Relaxed structures: VPd3

In VPd3, a fraction x of the Pd atoms was replaced by Cu. Every composition used one cell of 8 atoms with 6 of these sites, and the atoms and the lattice relaxed.

VPd3 (Fmmm), spin-polarized, relaxed in r2SCAN:
{"group": "Fmmm", "cell": {"a": 5.451, "b": 5.453, "c": 7.786}, "sites": [["Pd", "4b", 0, 0, 0.5], ["Pd", "8f", 0.25, 0.25, 0.25], ["V", "4a", 0, 0, 0]]}

VCuPd2 (F222), spin-polarized, relaxed in r2SCAN:
{"group": "F222", "cell": {"a": 5.239, "b": 5.243, "c": 8.01}, "sites": [["Cu", "4d", 0.25, 0.25, 0.75], ["Pd", "4b", 0, 0, 0.5], ["Pd", "4c", 0.25, 0.25, 0.25], ["V", "4a", 0, 0, 0]]}

VCuPd2 (F222), spin-polarized, relaxed in PBEsol:
{"group": "F222", "cell": {"a": 5.193, "b": 5.195, "c": 7.918}, "sites": [["Cu", "4d", 0.25, 0.25, 0.75], ["Pd", "4b", 0, 0, 0.5], ["Pd", "4c", 0.25, 0.25, 0.25], ["V", "4a", 0, 0, 0]]}

V2Cu3Pd3 (C222), spin-polarized, not the ground state, relaxed in PBEsol:
{"group": "C222", "cell": {"a": 5.276, "b": 7.443, "c": 5.287}, "sites": [["Cu", "2c", 0, 0.5, 0.5], ["Cu", "4k", 0.25, 0.25, 0.2621], ["Pd", "2a", 0, 0, 0], ["Pd", "2b", 0, 0.5, 0], ["Pd", "2d", 0, 0, 0.5], ["V", "4k", 0.25, 0.25, 0.7552]]}

V2Cu3Pd3 (C222), spin-polarized, not the ground state, relaxed in HSE03 (doubtful):
{"group": "C222", "cell": {"a": 5.472, "b": 7.552, "c": 5.467}, "sites": [["Cu", "2c", 0, 0.5, 0.5], ["Cu", "4k", 0.25, 0.25, 0.2589], ["Pd", "2a", 0, 0, 0], ["Pd", "2b", 0, 0.5, 0], ["Pd", "2d", 0, 0, 0.5], ["V", "4k", 0.25, 0.25, 0.7558]]}

V2Cu3Pd3 (C222), spin-polarized, not the ground state, relaxed in HSE06 (doubtful):
{"group": "C222", "cell": {"a": 5.471, "b": 7.552, "c": 5.465}, "sites": [["Cu", "2c", 0, 0.5, 0.5], ["Cu", "4k", 0.25, 0.25, 0.2588], ["Pd", "2a", 0, 0, 0], ["Pd", "2b", 0, 0.5, 0], ["Pd", "2d", 0, 0, 0.5], ["V", "4k", 0.25, 0.25, 0.7557]]}

V2Cu5Pd (C222), spin-polarized, not the ground state, relaxed in PBEsol:
{"group": "C222", "cell": {"a": 5.206, "b": 7.238, "c": 5.242}, "sites": [["Cu", "2a", 0, 0, 0], ["Cu", "2c", 0, 0.5, 0.5], ["Cu", "2d", 0, 0, 0.5], ["Cu", "4k", 0.25, 0.25, 0.2691], ["Pd", "2b", 0, 0.5, 0], ["V", "4k", 0.25, 0.25, 0.7573]]}
